Relaxed structures: ScTiCo4

One point defect at a time was put into ScTiCo4: Ti vacancy; Co vacancy. The perfect cell has 24 atoms. Its lattice was held, and the atoms relaxed.

A neutral Ti vacancy in ScTiCo4 (F-43m), 24-atom cell, spin-polarized, relaxed in PBE (Quantum ESPRESSO) (doubtful):
{"group": "P-43m", "cell": {"a": 6.777}, "sites": [["Co", "4e", 0.377, 0.377, 0.377], ["Co", "12i", 0.1345, 0.1345, 0.39], ["Sc", "4e", 0.218, 0.218, 0.782], ["Ti", "3c", 0, 0.5, 0.5]]}

A neutral Co vacancy in ScTiCo4 (F-43m), 24-atom cell, spin-polarized, relaxed in PBE (Quantum ESPRESSO) (doubtful):
{"group": "R3m", "cell": {"a": 9.584, "c": 11.738}, "sites": [["Co", "9b", 0.0041, 0.502, 0.6244], ["Co", "9b", 0.0819, 0.1637, 0.7877], ["Co", "9b", 0.1638, 0.0819, 0.4579], ["Co", "18c", 0.0005, 0.2516, 0.1258], ["Sc", "3a", 0, 0, 0.2452], ["Sc", "9b", 0.0066, 0.5033, 0.2517], ["Ti", "3a", 0, 0, 0.9971], ["Ti", "9b", 0.0083, 0.5041, 0.0042]]}
